Relaxed structures: NpS

One point defect at a time was put into NpS: S vacancy; Np vacancy. The perfect cell has 32 atoms. In each cell the atoms and the lattice relaxed.

NpS (Pm-3m), spin-polarized, relaxed in PBEsol:
{"group": "Pm-3m", "cell": {"a": 3.337}, "sites": [["Np", "1a", 0, 0, 0], ["S", "1b", 0.5, 0.5, 0.5]]}

NpS (Pm-3m), spin-polarized, relaxed in r2SCAN:
{"group": "Pm-3m", "cell": {"a": 3.475}, "sites": [["Np", "1a", 0, 0, 0], ["S", "1b", 0.5, 0.5, 0.5]]}

A neutral S vacancy in NpS (Pm-3m), 32-atom cell, spin-polarized, relaxed in PBEsol:
{"group": "Fm-3m", "cell": {"a": 13.298}, "sites": [["Np", "32f", 0.1245, 0.1245, 0.3755], ["Np", "32f", 0.1252, 0.1252, 0.1252], ["S", "4b", 0, 0, 0.5], ["S", "8c", 0.25, 0.25, 0.25], ["S", "24d", 0, 0.25, 0.25], ["S", "24e", 0, 0, 0.2451]]}

A neutral Np vacancy in NpS (Pm-3m), 32-atom cell, spin-polarized, relaxed in PBEsol:
{"group": "Fm-3m", "cell": {"a": 13.308}, "sites": [["Np", "4b", 0, 0, 0.5], ["Np", "8c", 0.25, 0.25, 0.25], ["Np", "24d", 0, 0.25, 0.25], ["Np", "24e", 0, 0, 0.237], ["S", "32f", 0.1237, 0.1237, 0.3763], ["S", "32f", 0.1283, 0.1283, 0.1283]]}
